Relaxed structures: Sc2Si2O7

In Sc2Si2O7, one Si atom in 6 was replaced by C or Pb. All runs used one cell of 33 atoms, in which the atoms and the lattice relaxed.

Sc2Si2O7 (C2/m), relaxed in vdW-DF2 (VASP):
{"group": "C2/m", "cell": {"a": 6.646, "b": 8.654, "c": 4.774, "beta": 103.09}, "sites": [["O", "2c", 0, 0, 0.5], ["O", "4i", 0.1082, 0.5, 0.2807], ["O", "8j", 0.2341, 0.1567, 0.213], ["Sc", "4g", 0, 0.3103, 0], ["Si", "4i", 0.2214, 0, 0.4079]]}

C substituting for Si in Sc2Si2O7 (C2/m), 1 in 6, relaxed in HSE06 (our DFT code):
33
Lattice="-5.4426 0 -4.4994 -4.2495 -4.2284 4.4794 -4.2495 4.2284 4.4794" pbc="T T T"
C -4.482 0 -2.68
O -5.848 0 -2.358
Si -7.397 0 -1.865
O -3.767 0 -1.478
O -7.717 -1.325 -0.946
O -7.717 1.325 -0.946
Sc -6.468 -2.645 0.032
Sc -9.694 -1.651 0.013
Sc -9.694 1.651 0.013
Sc -6.468 2.645 0.032
O -8.46 -3.08 1.04
O -5.139 -1.333 0.954
O -5.139 1.333 0.954
O -8.46 3.08 1.04
O -9.295 0 1.225
O -2.79 0 1.225
Si -5.413 0 1.842
O -6.973 0 2.241
Si -8.526 0 2.651
O -11.073 0 3.212
O -4.638 0 3.263
O -5.59 -2.891 3.507
O -8.806 -1.337 3.519
O -8.806 1.337 3.519
O -5.59 2.891 3.507
Sc -7.508 -2.636 4.405
Sc -7.508 2.636 4.405
O -6.193 -1.342 5.413
O -6.193 1.342 5.413
O -10.228 0 5.692
Si -6.432 0 6.3
O -7.952 0 6.807
Si -9.514 0 7.131

C substituting for Si in Sc2Si2O7 (C2/m), 1 in 6, relaxed in PBEsol (our DFT code):
33
Lattice="-5.4353 0 -4.5124 -4.2369 -4.2169 4.484 -4.2369 4.2169 4.484" pbc="T T T"
C -4.467 0 -2.69
O -5.84 0 -2.382
Si -7.395 0 -1.878
O -3.751 0 -1.481
O -7.712 -1.332 -0.954
O -7.712 1.332 -0.954
Sc -6.458 -2.632 0.032
Sc -9.671 -1.654 0.003
Sc -9.671 1.654 0.003
Sc -6.458 2.632 0.032
O -8.426 -3.063 1.029
O -5.122 -1.342 0.953
O -5.122 1.342 0.953
O -8.426 3.063 1.029
O -9.294 0 1.211
O -2.8 0 1.219
Si -5.393 0 1.845
O -6.962 0 2.238
Si -8.525 0 2.648
O -11.025 0 3.215
O -4.616 0 3.275
O -5.582 -2.87 3.51
O -8.795 -1.35 3.517
O -8.795 1.35 3.517
O -5.582 2.87 3.51
Sc -7.49 -2.624 4.406
Sc -7.49 2.624 4.406
O -6.17 -1.352 5.417
O -6.17 1.352 5.417
O -10.203 0 5.686
Si -6.397 0 6.308
O -7.921 0 6.83
Si -9.494 0 7.136

C substituting for Si in Sc2Si2O7 (C2/m), 1 in 6, relaxed in r2SCAN (our DFT code):
33
Lattice="-5.46 0 -4.5036 -4.2596 -4.2237 4.4794 -4.2596 4.2237 4.4794" pbc="T T T"
C -4.49 0 -2.681
O -5.867 0 -2.369
Si -7.418 0 -1.874
O -3.78 0 -1.473
O -7.743 -1.325 -0.956
O -7.743 1.325 -0.956
Sc -6.488 -2.637 0.03
Sc -9.721 -1.653 0.008
Sc -9.721 1.653 0.008
Sc -6.488 2.637 0.03
O -8.474 -3.07 1.035
O -5.15 -1.334 0.958
O -5.15 1.334 0.958
O -8.474 3.07 1.035
O -9.317 0 1.219
O -2.797 0 1.222
Si -5.43 0 1.846
O -6.99 0 2.241
Si -8.547 0 2.645
O -11.108 0 3.211
O -4.651 0 3.265
O -5.607 -2.885 3.503
O -8.833 -1.338 3.512
O -8.833 1.338 3.512
O -5.607 2.885 3.503
Sc -7.527 -2.628 4.406
Sc -7.527 2.628 4.406
O -6.206 -1.342 5.418
O -6.206 1.342 5.418
O -10.258 0 5.692
Si -6.452 0 6.305
O -7.975 0 6.806
Si -9.539 0 7.127

C substituting for Si in Sc2Si2O7 (C2/m), 1 in 6, relaxed in vdW-DF2 (VASP):
33
Lattice="-5.5583 0 -4.5708 -4.3551 -4.3025 4.569 -4.3551 4.3025 4.569" pbc="T T T"
C -4.585 0 -2.718
O -5.985 0 -2.421
Si -7.55 0 -1.89
O -3.866 0 -1.486
O -7.878 -1.345 -0.956
O -7.878 1.345 -0.956
Sc -6.615 -2.691 0.042
Sc -9.917 -1.678 0.035
Sc -9.917 1.678 0.035
Sc -6.615 2.691 0.042
O -5.264 -1.352 0.985
O -5.264 1.352 0.985
O -8.652 -3.121 1.07
O -8.652 3.121 1.07
O -9.488 0 1.269
O -2.849 0 1.257
Si -5.552 0 1.889
O -7.128 0 2.299
Si -8.7 0 2.711
O -11.355 0 3.289
O -4.757 0 3.326
O -5.72 -2.946 3.583
O -9.003 -1.352 3.597
O -9.003 1.352 3.597
O -5.72 2.946 3.583
Sc -7.688 -2.68 4.505
Sc -7.688 2.68 4.505
O -6.354 -1.358 5.53
O -6.354 1.358 5.53
O -10.477 0 5.828
Si -6.619 0 6.434
O -8.159 0 6.941
Si -9.738 0 7.28

C substituting for Si in Sc2Si2O7 (C2/m), 1 in 6, relaxed in r2SCAN+rVV10 (our DFT code):
33
Lattice="-5.4554 0 -4.4992 -4.2496 -4.2101 4.4673 -4.2496 4.2101 4.4673" pbc="T T T"
C -4.481 0 -2.678
O -5.86 0 -2.375
Si -7.41 0 -1.881
O -3.776 0 -1.471
O -7.736 -1.324 -0.963
O -7.736 1.324 -0.963
Sc -6.48 -2.624 0.027
Sc -9.705 -1.652 -0.001
Sc -9.705 1.652 -0.001
Sc -6.48 2.624 0.027
O -8.453 -3.057 1.027
O -5.138 -1.334 0.956
O -5.138 1.334 0.956
O -8.453 3.057 1.027
O -9.303 0 1.204
O -2.794 0 1.214
Si -5.418 0 1.842
O -6.979 0 2.233
Si -8.537 0 2.63
O -11.084 0 3.199
O -4.64 0 3.259
O -5.601 -2.871 3.488
O -8.823 -1.34 3.493
O -8.823 1.34 3.493
O -5.601 2.871 3.488
Sc -7.513 -2.616 4.391
Sc -7.513 2.616 4.391
O -6.191 -1.342 5.406
O -6.191 1.342 5.406
O -10.235 0 5.669
Si -6.434 0 6.292
O -7.955 0 6.797
Si -9.521 0 7.104

Pb substituting for Si in Sc2Si2O7 (C2/m), 1 in 6, relaxed in HSE06 (our DFT code):
33
Lattice="-5.5208 0.0317 -4.6152 -4.4005 -4.3843 4.7289 -4.3558 4.2186 4.619" pbc="T T T"
Pb -4.29 -0.126 -2.905
O -6.141 -1.077 -2.732
Si -7.37 -0.235 -2.013
O -6.733 1.112 -1.457
O -3.848 0.053 -0.964
O -7.941 -1.244 -0.878
Sc -6.415 2.559 -0.21
Sc -6.67 -2.577 0.068
Sc -3.483 -1.58 0.181
O -8.383 2.486 0.451
O -8.6 -2.713 0.944
O -5.224 1.438 1.111
O -5.381 -1.268 1.154
O -2.916 0.015 1.418
O -9.585 0.012 1.459
Si -5.611 0.125 2.005
O -7.182 0.194 2.368
Si -8.711 0.023 2.845
O -11.47 -0.025 3.462
O -4.86 0.108 3.466
O -5.889 2.896 3.731
O -5.731 -3.026 3.832
O -8.871 -1.317 3.77
O -9.084 1.327 3.772
Sc -4.457 -1.541 4.687
Sc -7.692 -2.721 4.888
Sc -4.744 1.627 4.929
O -6.387 -1.384 5.742
O -6.668 1.215 5.762
O -10.755 -0.093 6.145
Si -6.801 -0.122 6.686
O -8.355 -0.308 7.109
Si -9.9 -0.173 7.57

Pb substituting for Si in Sc2Si2O7 (C2/m), 1 in 6, relaxed in PBEsol (our DFT code):
33
Lattice="-5.5133 0.0275 -4.6213 -4.393 -4.3842 4.7293 -4.3385 4.2039 4.6151" pbc="T T T"
Pb -4.293 -0.128 -2.914
O -6.143 -1.118 -2.733
Si -7.368 -0.247 -2.016
O -6.7 1.101 -1.464
O -3.835 0.058 -0.956
O -7.944 -1.257 -0.872
Sc -6.392 2.55 -0.216
Sc -6.655 -2.573 0.07
Sc -3.476 -1.583 0.171
O -8.365 2.454 0.417
O -8.574 -2.682 0.96
O -5.366 -1.279 1.144
O -5.203 1.452 1.106
O -9.584 0.001 1.447
O -2.93 0.018 1.419
Si -5.588 0.124 1.995
O -7.169 0.202 2.348
Si -8.699 0.015 2.836
O -11.428 -0.036 3.468
O -4.839 0.099 3.466
O -5.886 2.864 3.725
O -5.723 -3.026 3.838
O -8.845 -1.331 3.77
O -9.068 1.325 3.769
Sc -4.452 -1.551 4.684
Sc -7.675 -2.717 4.884
Sc -4.729 1.608 4.915
O -6.352 -1.405 5.741
O -6.651 1.209 5.757
O -10.728 -0.108 6.124
Si -6.769 -0.135 6.689
O -8.327 -0.342 7.113
Si -9.882 -0.195 7.565

Pb substituting for Si in Sc2Si2O7 (C2/m), 1 in 6, relaxed in r2SCAN (our DFT code):
33
Lattice="-5.5327 0.0289 -4.6144 -4.4086 -4.3869 4.7238 -4.3592 4.2161 4.6137" pbc="T T T"
Pb -4.304 -0.136 -2.91
O -6.162 -1.106 -2.724
Si -7.381 -0.239 -2.014
O -6.719 1.105 -1.467
O -3.865 0.058 -0.956
O -7.963 -1.238 -0.872
Sc -6.416 2.559 -0.215
Sc -6.681 -2.573 0.067
Sc -3.491 -1.582 0.179
O -8.398 2.464 0.424
O -8.609 -2.698 0.958
O -5.228 1.445 1.113
O -5.39 -1.269 1.154
O -2.918 0.02 1.421
O -9.605 0.007 1.456
Si -5.623 0.127 1.999
O -7.196 0.203 2.354
Si -8.723 0.024 2.835
O -11.492 -0.026 3.459
O -4.871 0.104 3.46
O -5.908 2.887 3.72
O -5.74 -3.034 3.825
O -8.878 -1.315 3.764
O -9.099 1.328 3.762
Sc -4.466 -1.548 4.682
Sc -7.704 -2.717 4.883
Sc -4.755 1.617 4.916
O -6.387 -1.391 5.742
O -6.686 1.207 5.757
O -10.767 -0.103 6.128
Si -6.813 -0.13 6.683
O -8.367 -0.331 7.103
Si -9.914 -0.185 7.556

Pb substituting for Si in Sc2Si2O7 (C2/m), 1 in 6, relaxed in vdW-DF2 (VASP):
33
Lattice="-5.6396 0.0268 -4.6939 -4.5146 -4.4696 4.8275 -4.4592 4.2899 4.7143" pbc="T T T"
Pb -4.388 -0.137 -2.962
O -6.3 -1.136 -2.759
Si -7.533 -0.244 -2.034
O -6.867 1.12 -1.48
O -8.117 -1.262 -0.877
O -3.952 0.058 -0.946
Sc -6.551 2.597 -0.214
Sc -6.814 -2.629 0.079
Sc -3.575 -1.615 0.198
O -8.577 2.482 0.422
O -8.781 -2.724 0.989
O -5.355 1.457 1.149
O -5.513 -1.292 1.192
O -9.801 0.004 1.511
O -2.973 0.019 1.46
Si -5.763 0.125 2.053
O -7.355 0.198 2.42
Si -8.901 0.014 2.91
O -11.751 -0.033 3.544
O -4.994 0.104 3.536
O -6.026 2.95 3.805
O -5.856 -3.091 3.912
O -9.072 -1.346 3.854
O -9.287 1.335 3.857
Sc -4.576 -1.569 4.787
Sc -7.883 -2.771 5.005
Sc -4.876 1.645 5.024
O -6.547 -1.415 5.874
O -6.851 1.218 5.886
O -10.986 -0.107 6.274
Si -6.985 -0.136 6.833
O -8.556 -0.345 7.262
Si -10.121 -0.189 7.727

Pb substituting for Si in Sc2Si2O7 (C2/m), 1 in 6, relaxed in r2SCAN+rVV10 (our DFT code):
33
Lattice="-5.5264 0.0273 -4.6041 -4.398 -4.3774 4.705 -4.3458 4.2033 4.5946" pbc="T T T"
Pb -4.307 -0.139 -2.905
O -6.158 -1.118 -2.718
Si -7.371 -0.239 -2.012
O -6.691 1.1 -1.475
O -3.86 0.06 -0.956
O -7.956 -1.233 -0.869
Sc -6.4 2.555 -0.219
Sc -6.669 -2.565 0.068
Sc -3.485 -1.58 0.175
O -8.38 2.449 0.41
O -8.592 -2.686 0.964
O -5.38 -1.269 1.148
O -5.212 1.449 1.107
O -9.592 0.005 1.441
O -2.915 0.023 1.415
Si -5.609 0.13 1.987
O -7.182 0.213 2.333
Si -8.706 0.025 2.815
O -11.467 -0.028 3.444
O -4.858 0.101 3.445
O -8.853 -1.312 3.746
O -9.084 1.329 3.74
O -5.903 2.869 3.699
O -5.726 -3.03 3.804
Sc -4.453 -1.551 4.661
Sc -7.684 -2.708 4.858
Sc -4.741 1.608 4.893
O -6.36 -1.396 5.72
O -6.674 1.2 5.733
O -10.742 -0.109 6.091
Si -6.792 -0.136 6.659
O -8.344 -0.352 7.074
Si -9.892 -0.195 7.518
